Relaxed structures: BeGePAs

The amount of S in BeGePAs was varied, by putting it in place of one As atom in cells of 28 and 16 atoms. In each cell the atoms and the lattice relaxed.

BeGePAs (R3m), relaxed in PBEsol (VASP):
{"group": "R3m", "cell": {"a": 3.745, "c": 18.136}, "sites": [["As", "3a", 0, 0, 0.1357], ["Be", "3a", 0, 0, 0.4953], ["Ge", "3a", 0, 0, 0.0042], ["P", "3a", 0, 0, 0.6148]]}

S substituting for As in BeGePAs (R3m), 14.3% S, relaxed in PBEsol (VASP):
{"group": "R3", "cell": {"a": 9.872, "c": 18.161}, "sites": [["As", "9b", 0.0517, 0.8096, 0.8021], ["As", "9b", 0.1424, 0.4252, 0.1371], ["Be", "3a", 0, 0, 0.4962], ["Be", "9b", 0.0451, 0.8167, 0.1622], ["Be", "9b", 0.1454, 0.4279, 0.4951], ["Ge", "3a", 0, 0, 0.0004], ["Ge", "9b", 0.0459, 0.8087, 0.6704], ["Ge", "9b", 0.1429, 0.4292, 0.0053], ["P", "3a", 0, 0, 0.6149], ["P", "9b", 0.0468, 0.8114, 0.2819], ["P", "9b", 0.1396, 0.4243, 0.6148], ["S", "3a", 0, 0, 0.1321]]}

S substituting for As in BeGePAs (R3m), 25% S, relaxed in PBEsol (VASP):
{"group": "R3m", "cell": {"a": 7.42, "c": 18.288}, "sites": [["As", "9b", 0.1668, 0.3335, 0.4692], ["Be", "3a", 0, 0, 0.4955], ["Be", "9b", 0.1712, 0.3424, 0.8295], ["Ge", "3a", 0, 0, 0.0006], ["Ge", "9b", 0.1674, 0.3349, 0.3382], ["P", "3a", 0, 0, 0.6143], ["P", "9b", 0.1702, 0.3404, 0.9481], ["S", "3a", 0, 0, 0.1347]]}
